Trigonal Y3BiSe4F4 from first principles

Y3BiSe4F4 was modelled from BiSeF (P3m1) by replacing 75% of the Bi by Y in an ordered pattern.

The DFT code relaxed the cell in r2SCAN+D3(BJ), with the DFT code's soft PAW datasets, plane waves to 500 eV, Gaussian smearing of 0.02 eV. A copy was also relaxed with the hybrid HSE06+D3(BJ) and rVV10.

Computing times, on virtual CPUs of a shared AMD EPYC server
Method | k-points | One run
r2SCAN+D3(BJ) | 6×4×4 | 69 s on 1 CPU
rVV10 | 6×4×4 | 34 s on 1 CPU
r2SCAN+rVV10+SOC | 6×4×4 | 49 s on 2 CPUs
DD-RSH-CAM | 3×2×2 | 59 s on 1 CPU
HSE06+D3(BJ) | 4×2×2 | 65 s on 1 CPU
One run is the wall time to compute the 12-atom cell from scratch, at fixed geometry with those k-points, plus any analysis of its bands, orbitals and charges, which differs between methods. One run of DD-RSH-CAM leaves out the run for its permittivity. Semilocal runs correct the energies, forces and stresses of HSE06+D3(BJ) for a coarse k-mesh, and a single run's time leaves them out.

Spin-orbit coupling is left out of the properties listed below, though the crystal holds Bi. HSE06+D3(BJ): In tests on layered crystals, this functional made a layer's own lattice about 1% too small, and put the layers about 3% too close. The HSE06+D3(BJ) k-mesh is coarse, which can put its gap about 0.05 eV off.

The crystal is trigonal (P3m1). Its primitive cell in fractional coordinates:
a, b, c = 4.131, 8.002, 8.002 Å; α, β, γ = 60°, 90°, 90°
F 0.8429 0.1667 0.1667
F 0.8649 0.1482 0.6759
F 0.8649 0.6759 0.1482
F 0.8649 0.6759 0.6759
Se 0.363 0.8505 0.3248
Se 0.3655 0.8333 0.8333
Se 0.363 0.3248 0.3248
Se 0.363 0.3248 0.8505
Y 0.8636 0.997 0.997
Y 0.8636 0.997 0.506
Y 0.8636 0.506 0.997
Bi 0.0598 0.5 0.5

Property | r2SCAN+D3(BJ) | HSE06+D3(BJ) | rVV10
Band gap (eV) | 2.07 | 2.54 | 1.63
Formation energy (eV/atom) | −2.776 | −2.715 | −2.553
Volume per atom (Å³) | 19.09 | 18.51 | 19.89
Bulk modulus (GPa) | n/a | 81 | 71
Harmonic-mean electron mass (m_e) | 0.385 | 0.346 | 0.393

In r2SCAN+D3(BJ) the gap is direct in this ordered cell; the valence edge is mainly Se p; the conduction edge is mainly Y d and Bi p.

At 0 K, r2SCAN+D3(BJ) finds no imaginary vibration at the zone centre. Its r2SCAN+D3(BJ) energy of mixing from BiSeF and YSeF in the P3m1 structure is −7 meV/atom.